Relaxed structures: Ge7Si5

One point defect at a time was put into Ge7Si5: Si vacancy (site 1 of 5); Si vacancy (site 4 of 5). The perfect cell has 36 atoms. Its lattice was held, and the atoms relaxed.

A neutral Si vacancy (site 1 of 5) in Ge7Si5 (Cm), 36-atom cell, relaxed in PBEsol (GPAW):
35
Lattice="-6.539 -5.9252 -0.0008 -6.539 5.9252 -0.0008 4.7544 0 -10.0736" pbc="T T T"
Ge -4.094 -1.953 -9.651
Ge 2.266 0 -9.675
Ge -4.094 1.953 -9.651
Si -4.702 -3.946 -8.364
Si -4.717 0 -8.373
Si -4.702 3.946 -8.364
Ge -0.557 -1.975 -8.041
Ge -7.113 0 -7.994
Ge -0.557 1.975 -8.041
Ge -1.221 -3.956 -6.697
Ge -1.204 0 -6.715
Ge -1.221 3.956 -6.697
Si -3.593 -3.948 -6.279
Si -3.609 0 -6.283
Si -3.593 3.948 -6.279
Si -4.153 -1.98 -5.056
Si -10.653 0 -5.063
Si -4.153 1.98 -5.056
Ge 0.04 0 -4.583
Ge -6.523 -1.972 -4.531
Ge -6.523 1.972 -4.531
Si -0.61 -1.942 -3.311
Si -0.61 1.942 -3.311
Si -6.963 0 -3.168
Ge -9.393 0 -2.967
Ge -3.031 -1.906 -2.917
Ge -3.031 1.906 -2.917
Ge -3.588 -3.961 -1.69
Ge -3.588 3.961 -1.69
Ge -4.066 0 -1.594
Si -5.969 -3.928 -1.283
Si -5.969 3.928 -1.283
Ge -6.406 -1.79 -0.203
Ge -6.406 1.79 -0.203
Ge -0.042 0 -0.043

A neutral Si vacancy (site 4 of 5) in Ge7Si5 (Cm), 36-atom cell, relaxed in PBEsol (GPAW):
35
Lattice="-6.539 -5.9252 -0.0008 -6.539 5.9252 -0.0008 4.7544 0 -10.0736" pbc="T T T"
Ge -1.711 -1.966 -10.069
Ge -1.711 1.966 -10.069
Ge -4.145 -1.996 -9.622
Ge 2.419 0 -9.605
Ge -4.145 1.996 -9.622
Si -4.621 0 -8.361
Si -4.753 -3.979 -8.327
Si -4.753 3.979 -8.327
Ge -7.014 0 -7.98
Ge -0.619 -1.686 -7.834
Ge -0.619 1.686 -7.834
Ge -1.142 -3.877 -6.737
Ge -1.142 3.877 -6.737
Ge -3.236 0 -6.364
Si -3.528 -3.967 -6.304
Si -3.528 3.967 -6.304
Si -4.02 -1.972 -5.12
Si -10.663 0 -5.102
Si -4.02 1.972 -5.12
Ge 0.004 0 -4.741
Ge -6.418 -1.958 -4.626
Ge -6.418 1.958 -4.626
Si -7.023 -3.959 -3.394
Si -7.04 0 -3.368
Si -7.023 3.959 -3.394
Ge -2.869 -1.979 -3.006
Ge -9.437 0 -3.001
Ge -2.869 1.979 -3.006
Ge -10.072 -1.981 -1.705
Ge -3.532 0 -1.695
Ge -10.072 1.981 -1.705
Si -5.898 -3.952 -1.304
Si -5.925 0 -1.3
Si -5.898 3.952 -1.304
Ge -12.995 0 -0.048
